Relaxed structures: In4NPAs2

Biaxial strain was applied to In4NPAs2 in the (001) plane. Positive strain is tensile. Indices refer to the conventional cell of the ordered crystal (Cm). The atoms and the rest of the lattice relaxed, so that the only stress is the imposed one.

In4NPAs2 (Cm), +0.8% biaxial strain in the (001) plane, relaxed in PBEsol (VASP):
{"group": "Cm", "cell": {"a": 15.061, "b": 4.101, "c": 7.015, "beta": 117.49}, "sites": [["As", "2a", 0.1758, 0.5, 0.3434], ["As", "2a", 0.4427, 0, 0.7689], ["In", "2a", 0.0018, 0, 0.628], ["In", "2a", 0.2506, 0, 0.584], ["In", "2a", 0.2687, 0.5, 0.1037], ["In", "2a", 0.4794, 0, 0.1811], ["N", "2a", 0.4351, 0.5, 0.2717], ["P", "2a", 0.1959, 0, 0.8691]]}

In4NPAs2 (Cm), +1.6% biaxial strain in the (001) plane, relaxed in PBEsol (VASP):
{"group": "Cm", "cell": {"a": 14.997, "b": 4.134, "c": 6.982, "beta": 116.62}, "sites": [["As", "2a", 0.1759, 0.5, 0.3469], ["As", "2a", 0.4422, 0, 0.7665], ["In", "2a", 0.0018, 0, 0.6266], ["In", "2a", 0.2502, 0, 0.5837], ["In", "2a", 0.2693, 0.5, 0.1033], ["In", "2a", 0.4797, 0, 0.18], ["N", "2a", 0.4352, 0.5, 0.2706], ["P", "2a", 0.1957, 0, 0.8726]]}

In4NPAs2 (Cm), +2.4% biaxial strain in the (001) plane, relaxed in PBEsol (VASP):
{"group": "Cm", "cell": {"a": 14.929, "b": 4.166, "c": 6.955, "beta": 115.76}, "sites": [["As", "2a", 0.1763, 0.5, 0.3506], ["As", "2a", 0.4418, 0, 0.764], ["In", "2a", 0.0016, 0, 0.6245], ["In", "2a", 0.2498, 0, 0.5842], ["In", "2a", 0.2697, 0.5, 0.103], ["In", "2a", 0.48, 0, 0.1786], ["N", "2a", 0.4354, 0.5, 0.269], ["P", "2a", 0.1953, 0, 0.8761]]}

In4NPAs2 (Cm), +2.4% biaxial strain in the (001) plane, other dimensions held, relaxed in PBEsol (VASP):
{"group": "Cm", "cell": {"a": 15.241, "b": 4.166, "c": 7.081, "beta": 117.15}, "sites": [["As", "2a", 0.1773, 0.5, 0.3462], ["As", "2a", 0.4413, 0, 0.7664], ["In", "2a", 0.0006, 0, 0.6269], ["In", "2a", 0.2498, 0, 0.5845], ["In", "2a", 0.2694, 0.5, 0.1026], ["In", "2a", 0.4811, 0, 0.1815], ["N", "2a", 0.4351, 0.5, 0.2717], ["P", "2a", 0.1954, 0, 0.8701]]}
